Ca5Au4Al (P4/mmm)

This crystal was derived from Ca5Au4In (P4/mmm) by replacing In by Al.

How was it computed?
Structure relaxed by r2SCAN in the program VASP. Relaxed separately: PBEsol (VASP) and the machine-learned potential SevenNet-0.

Computing times, on virtual CPUs of a shared Intel Xeon server
Method | k-points | One run
r2SCAN (VASP) | 8×8×2 | not given
r2SCAN (GPAW) | 8×8×2 | 4.6 min on 8 CPUs
PBEsol (VASP) | 8×8×2 | not given
MS-B86bl (VASP) | 8×8×2 | not given
SevenNet-0 | n/a | under 1 s on 1 CPU
One run is the wall time to compute the 10-atom cell from scratch, at fixed geometry with those k-points, plus any analysis of its bands, orbitals and charges, which differs between methods.

The density of states is a broadened average over interpolated bands, and can be 20% or more from the value at the Fermi level itself.

Where are the atoms?
The crystal is tetragonal (P4/mmm). Its primitive cell in POSCAR format:
Ca5Au4Al
1.0
3.6406 0 0
0 3.6406 0
0 0 18.0845
Ca Al Au
5 1 4
Direct
0 0 0
0 0 0.1967
0 0 0.8033
0 0 0.3935
0 0 0.6065
0.5 0.5 0.5
0.5 0.5 0.0986
0.5 0.5 0.9014
0.5 0.5 0.2971
0.5 0.5 0.7029

What does the calculation predict?
Formation energy (eV/atom): r2SCAN gives −0.693, PBEsol gives −0.632, SevenNet-0 gives −0.694
Volume per atom (Å³): r2SCAN gives 23.97, PBEsol gives 23.17, SevenNet-0 gives 24.77
Bulk modulus (GPa): SevenNet-0 gives 45
Density of states at E_F (states/eV per atom): r2SCAN gives 0.64, PBEsol gives 0.66

It has no band gap in r2SCAN.

What is known of its stability?
At 0 K, SevenNet-0 finds it unstable, with imaginary vibration in a supercell of 40 atoms (down to 92i cm⁻¹).